Pb4SSeTe2 (Pmm2)

The starting structure is that of PbS (Fm-3m), with 1/2 of the S replaced by Te and 1/4 of the S replaced by Se in one ordered arrangement.

Our DFT code relaxed the cell in PBE, with our DFT code's soft PAW datasets, plane waves to 420 eV, Gaussian smearing of 0.02 eV. That geometry also served for the hybrid HSE06 (VASP). A copy was also relaxed with the machine-learned potential PET-MAD-S 1.6.

Computing times, on virtual CPUs of a shared Intel Xeon (Granite Rapids) server
Method | k-points | One run
PBE (our DFT code) | 6×4×3 | 92 s on 1 CPU
r2SCAN (our DFT code) | 6×4×3 | 88 s on 1 CPU
HSE06 (VASP) | 3×2×2 | not given
PET-MAD-S 1.6 | n/a | under 1 s on 1 CPU
One run is the wall time to compute the 8-atom cell from scratch, at fixed geometry with those k-points, plus any analysis of its bands, orbitals and charges, which differs between methods.

A machine-learned potential finds that this structure, once disturbed, distorts and gains at least 5 meV per atom. The HSE06 k-mesh misses a band edge, which was reached by a step of 0.36 eV along the PBE bands. Spin-orbit coupling is left out of the properties listed below, though the crystal holds Pb and Te. The formation energy's elemental references include the S8 molecule. A review of the runs doubts the band gap from HSE06 (VASP), as the step to a band edge, which was taken from another method's bands, may not hold here.

The crystal is orthorhombic, Pmm2 (No. 25), with a = 4.461 Å, b = 6.397 Å, c = 8.983 Å. Its sites are S 1b (0, 1/2, 0.002); Se 1c (1/2, 0, 0.757); Te 1b (0, 1/2, 0.502), 1c (1/2, 0, 0.255); Pb 1a (0, 0, 0.990), 1d (1/2, 1/2, 0.761), 1a (0, 0, 0.515), 1d (1/2, 1/2, 0.218).

Band gap (eV): PBE gives 0.48, HSE06 gives 1.00
Formation energy (eV/atom): PBE gives −0.460, PET-MAD-S 1.6 gives −0.583
Volume per atom (Å³): PBE gives 32.05, PET-MAD-S 1.6 gives 31.69
Harmonic-mean hole mass (m_e): PBE gives 0.13

In PBE the gap is direct; the valence edge is mainly Te p and Pb s; the conduction edge is mainly Pb p. The tight-binding model GFN1-xTB disagrees on the volume per atom, giving 27.29 Å³.

The polar vibrations of monochalcogenides of Ge, Sn or Pb are sensitive to the pseudopotential, the basis and, with a narrow gap or none, the k-mesh. Under one functional, two programs can differ on them by tens of cm⁻¹, and even on whether the cell is stable, so a difference between methods needn't come from the functional. At 0 K, PBE finds it unstable, with imaginary vibration at the zone centre (down to 75i cm⁻¹).